Pb3CdSe4 (Amm2)

Pb3CdSe4 was derived from Pb3CdS4 (Amm2; itself made from PbS by substitution) by replacing S by Se.

Structure relaxed by r2SCAN+rVV10 in the program VASP. Also run on that structure: the hybrid HSE06 (VASP) and the hybrid B1WC (VASP). Relaxed separately: rev-vdW-DF2 (Quantum ESPRESSO).

Computing times, on virtual CPUs of a shared Intel Xeon server
Method | k-points | One run
r2SCAN+rVV10 (VASP) | 3×7×7 | not given
rev-vdW-DF2 (Quantum ESPRESSO) | 3×7×7 | 3.8 min on 8 CPUs
B1WC (VASP) | 2×4×4 | not given
HSE06 (VASP) | 2×4×4 | not given
One run is the wall time to compute the 8-atom cell from scratch, at fixed geometry with those k-points, plus any analysis of its bands, orbitals and charges, which differs between methods. Semilocal runs correct the energies, forces and stresses of HSE06 (VASP) for a coarse k-mesh, and a single run's time leaves them out.

A machine-learned potential finds that this structure, once disturbed, distorts and gains at least 52 meV per atom. Spin-orbit coupling is left out of the properties listed below, though the crystal holds Pb. B1WC is a global hybrid on the Wu-Cohen GGA, made for ferroelectric oxides. The HSE06 k-mesh is coarse, which can put its gap about 0.05 eV off.

The crystal is orthorhombic, Amm2 (No. 38), with a = 8.689 Å, b = 4.159 Å, c = 12.168 Å. Its sites are Se 4c (0.273, 0, 0.3686), 2b (1/2, 0, 0.6274), 2a (0, 0, 0.6488); Cd 2b (1/2, 0, 0.8472); Pb 4c (0.254, 0, 0.1311), 2a (0, 0, 0.8774). Cd has 5 Se at 2.67 to 2.88 Å; Pb has 5 Se at 2.78 to 3.16 Å.

Property | r2SCAN+rVV10 | HSE06 | rev-vdW-DF2 | B1WC
Band gap (eV) | 0.69 | 0.91 | 0.43 | 1.00
Formation energy (eV/atom) | −0.594 | n/a | −0.478 | n/a
Volume per atom (Å³) | 27.48 | n/a | 27.71 | n/a
Harmonic-mean electron mass (m_e) | 0.149 | 0.148 | n/a | n/a
Harmonic-mean hole mass (m_e) | 0.20 | 0.19 | n/a | n/a

In r2SCAN+rVV10 the gap is indirect; the valence edge is mainly Se p and Pb s; the conduction edge is mainly Pb p.